Orthorhombic Ta2ZrSi6 from first principles

Ta2ZrSi6 was built from Ta2NbSi6 (C222; itself made from TaSi2 by substitution) by replacing Nb by Zr.

How was it computed?
The geometry is from PBE (GPAW, 550 eV cutoff) under symmetry constraints. Values from the machine-learned potential MACE-MPA-0 follow a separate relaxation.

Computing times, on virtual CPUs of a shared server
Method | k-points | One run
PBE (GPAW) | 8×8×5 | 3.5 min on 2 CPUs
TPSS (VASP) | 8×8×5 | not given
MACE-MPA-0 | n/a | under 1 s on 1 CPU
One run is the wall time to compute the 9-atom cell from scratch, at fixed geometry with those k-points, plus any analysis of its bands, orbitals and charges, which differs between methods.

The density of states is a broadened average over interpolated bands, and can be 20% or more from the value at the Fermi level itself.

Where are the atoms?
data_Ta2ZrSi6
_symmetry_space_group_name_H-M 'C222'
_symmetry_Int_Tables_number 21
_cell_length_a 4.888
_cell_length_b 8.399
_cell_length_c 6.7
_cell_angle_alpha 90
_cell_angle_beta 90
_cell_angle_gamma 90
loop_
_atom_site_label
_atom_site_fract_x
_atom_site_fract_y
_atom_site_fract_z
Si1 0.2405 0.0816 0.337
Si2 0 0.1566 0
Zr1 0 0.5 0
Ta1 0.25 0.25 0.6669

What does the calculation predict?
Property | PBE | MACE-MPA-0
Formation energy (eV/atom) | −0.507 | −0.477
Volume per atom (Å³) | 15.28 | 15.01
Bulk modulus (GPa) | n/a | 209
Density of states at E_F (states/eV per atom) | 0.22 | n/a

It has no band gap in PBE.

What is known of its stability?
At 0 K, MACE-MPA-0 finds no imaginary vibration in a supercell of 72 atoms.